Relaxed structures: PtSi

A uniaxial stress strained PtSi along [001]. Positive strain is tensile. The atoms and the rest of the lattice relaxed, so that the only stress is the imposed one.

PtSi (Pnma), relaxed in vdW-DF-C09 (SIESTA):
{"group": "Pnma", "cell": {"a": 5.642, "b": 3.611, "c": 5.958}, "sites": [["Pt", "4c", 0.0013, 0.25, 0.8087], ["Si", "4c", 0.1775, 0.75, 0.5845]]}

PtSi (Pnma), -2% uniaxial strain along [001], relaxed in r2SCAN (our DFT code):
{"group": "Pnma", "cell": {"a": 5.645, "b": 3.646, "c": 5.824}, "sites": [["Pt", "4c", 0.007, 0.25, 0.8071], ["Si", "4c", 0.1761, 0.75, 0.5851]]}

PtSi (Pnma), -2% uniaxial strain along [001], relaxed in PBEsol (our DFT code):
{"group": "Pnma", "cell": {"a": 5.61, "b": 3.643, "c": 5.795}, "sites": [["Pt", "4c", 0.0026, 0.25, 0.8086], ["Si", "4c", 0.1764, 0.75, 0.5872]]}

PtSi (Pnma), -2% uniaxial strain along [001], relaxed in r2SCAN+SOC (our DFT code):
{"group": "Pnma", "cell": {"a": 5.64, "b": 3.649, "c": 5.811}, "sites": [["Pt", "4c", 0.0071, 0.25, 0.8074], ["Si", "4c", 0.1757, 0.75, 0.5854]]}

PtSi (Pnma), -2% uniaxial strain along [001], relaxed in mBEEF (VASP):
{"group": "Pnma", "cell": {"a": 5.56, "b": 3.63, "c": 5.747}, "sites": [["Pt", "4c", 0.0027, 0.25, 0.8083], ["Si", "4c", 0.1772, 0.75, 0.5879]]}

PtSi (Pnma), -2% uniaxial strain along [001], relaxed in HSE06 (our DFT code):
{"group": "Pnma", "cell": {"a": 5.599, "b": 3.644, "c": 5.812}, "sites": [["Pt", "4c", 0.0053, 0.25, 0.8081], ["Si", "4c", 0.1767, 0.75, 0.5868]]}

PtSi (Pnma), -1% uniaxial strain along [001], relaxed in r2SCAN (our DFT code):
{"group": "Pnma", "cell": {"a": 5.633, "b": 3.628, "c": 5.884}, "sites": [["Pt", "4c", 0.0069, 0.25, 0.8068], ["Si", "4c", 0.1768, 0.75, 0.5836]]}

PtSi (Pnma), -1% uniaxial strain along [001], relaxed in PBEsol (our DFT code):
{"group": "Pnma", "cell": {"a": 5.599, "b": 3.624, "c": 5.854}, "sites": [["Pt", "4c", 0.0025, 0.25, 0.8084], ["Si", "4c", 0.1769, 0.75, 0.5856]]}

PtSi (Pnma), -1% uniaxial strain along [001], relaxed in r2SCAN+SOC (our DFT code):
{"group": "Pnma", "cell": {"a": 5.625, "b": 3.632, "c": 5.87}, "sites": [["Pt", "4c", 0.0069, 0.25, 0.8071], ["Si", "4c", 0.1764, 0.75, 0.5841]]}

PtSi (Pnma), -1% uniaxial strain along [001], relaxed in mBEEF (VASP):
{"group": "Pnma", "cell": {"a": 5.549, "b": 3.612, "c": 5.806}, "sites": [["Pt", "4c", 0.0026, 0.25, 0.8078], ["Si", "4c", 0.1779, 0.75, 0.5864]]}

PtSi (Pnma), -1% uniaxial strain along [001], relaxed in HSE06 (our DFT code):
{"group": "Pnma", "cell": {"a": 5.596, "b": 3.621, "c": 5.872}, "sites": [["Pt", "4c", 0.0055, 0.25, 0.8078], ["Si", "4c", 0.1771, 0.75, 0.585]]}

PtSi (Pnma), +1% uniaxial strain along [001], relaxed in r2SCAN (our DFT code):
{"group": "Pnma", "cell": {"a": 5.603, "b": 3.597, "c": 6.003}, "sites": [["Pt", "4c", 0.0069, 0.25, 0.8062], ["Si", "4c", 0.178, 0.75, 0.5813]]}

PtSi (Pnma), +1% uniaxial strain along [001], relaxed in r2SCAN+SOC (our DFT code):
{"group": "Pnma", "cell": {"a": 5.596, "b": 3.601, "c": 5.989}, "sites": [["Pt", "4c", 0.0068, 0.25, 0.8064], ["Si", "4c", 0.1777, 0.75, 0.5817]]}

PtSi (Pnma), +1% uniaxial strain along [001], relaxed in mBEEF (VASP):
{"group": "Pnma", "cell": {"a": 5.523, "b": 3.582, "c": 5.923}, "sites": [["Pt", "4c", 0.0027, 0.25, 0.8071], ["Si", "4c", 0.1792, 0.75, 0.5839]]}

PtSi (Pnma), +1% uniaxial strain along [001], relaxed in HSE06 (our DFT code):
{"group": "Pnma", "cell": {"a": 5.594, "b": 3.574, "c": 5.99}, "sites": [["Pt", "4c", 0.0063, 0.25, 0.807], ["Si", "4c", 0.1784, 0.75, 0.5817]]}

PtSi (Pnma), +2% uniaxial strain along [001], relaxed in r2SCAN (our DFT code):
{"group": "Pnma", "cell": {"a": 5.589, "b": 3.583, "c": 6.062}, "sites": [["Pt", "4c", 0.007, 0.25, 0.8059], ["Si", "4c", 0.1787, 0.75, 0.5803]]}

PtSi (Pnma), +2% uniaxial strain along [001], relaxed in LDA (VASP):
{"group": "Pnma", "cell": {"a": 5.542, "b": 3.568, "c": 6.008}, "sites": [["Pt", "4c", 0.0026, 0.25, 0.8076], ["Si", "4c", 0.1791, 0.75, 0.5822]]}

PtSi (Pnma), +2% uniaxial strain along [001], relaxed in r2SCAN+SOC (our DFT code):
{"group": "Pnma", "cell": {"a": 5.581, "b": 3.587, "c": 6.048}, "sites": [["Pt", "4c", 0.0069, 0.25, 0.8061], ["Si", "4c", 0.1785, 0.75, 0.5807]]}

PtSi (Pnma), +2% uniaxial strain along [001], relaxed in mBEEF (VASP):
{"group": "Pnma", "cell": {"a": 5.507, "b": 3.569, "c": 5.982}, "sites": [["Pt", "4c", 0.0029, 0.25, 0.8067], ["Si", "4c", 0.1798, 0.75, 0.5828]]}

PtSi (Pnma), +2% uniaxial strain along [001], relaxed in HSE06 (our DFT code):
{"group": "Pnma", "cell": {"a": 5.587, "b": 3.556, "c": 6.05}, "sites": [["Pt", "4c", 0.0066, 0.25, 0.8068], ["Si", "4c", 0.179, 0.75, 0.5805]]}

PtSi (Pnma), +2% uniaxial strain along [001], relaxed in vdW-DF-C09 (SIESTA):
{"group": "Pnma", "cell": {"a": 5.617, "b": 3.579, "c": 6.079}, "sites": [["Pt", "4c", 0.0021, 0.25, 0.8083], ["Si", "4c", 0.1782, 0.75, 0.5817]]}

PtSi (Pnma), +2% uniaxial strain along [001], other dimensions held, relaxed in r2SCAN (our DFT code):
{"group": "Pnma", "cell": {"a": 5.617, "b": 3.613, "c": 6.062}, "sites": [["Pt", "4c", 0.0089, 0.25, 0.8054], ["Si", "4c", 0.1792, 0.75, 0.5811]]}

PtSi (Pnma), +2% uniaxial strain along [001], other dimensions held, relaxed in PBEsol (our DFT code):
{"group": "Pnma", "cell": {"a": 5.585, "b": 3.607, "c": 6.031}, "sites": [["Pt", "4c", 0.0045, 0.25, 0.8071], ["Si", "4c", 0.179, 0.75, 0.5827]]}

PtSi (Pnma), +2% uniaxial strain along [001], other dimensions held, relaxed in r2SCAN+SOC (our DFT code):
{"group": "Pnma", "cell": {"a": 5.611, "b": 3.615, "c": 6.048}, "sites": [["Pt", "4c", 0.0088, 0.25, 0.8056], ["Si", "4c", 0.1789, 0.75, 0.5815]]}

PtSi (Pnma), +2% uniaxial strain along [001], other dimensions held, relaxed in mBEEF (VASP):
{"group": "Pnma", "cell": {"a": 5.536, "b": 3.596, "c": 5.982}, "sites": [["Pt", "4c", 0.0044, 0.25, 0.8062], ["Si", "4c", 0.1804, 0.75, 0.5836]]}

PtSi (Pnma), +2% uniaxial strain along [001], other dimensions held, relaxed in HSE06 (our DFT code):
{"group": "Pnma", "cell": {"a": 5.594, "b": 3.598, "c": 6.05}, "sites": [["Pt", "4c", 0.0082, 0.25, 0.8066], ["Si", "4c", 0.1794, 0.75, 0.582]]}
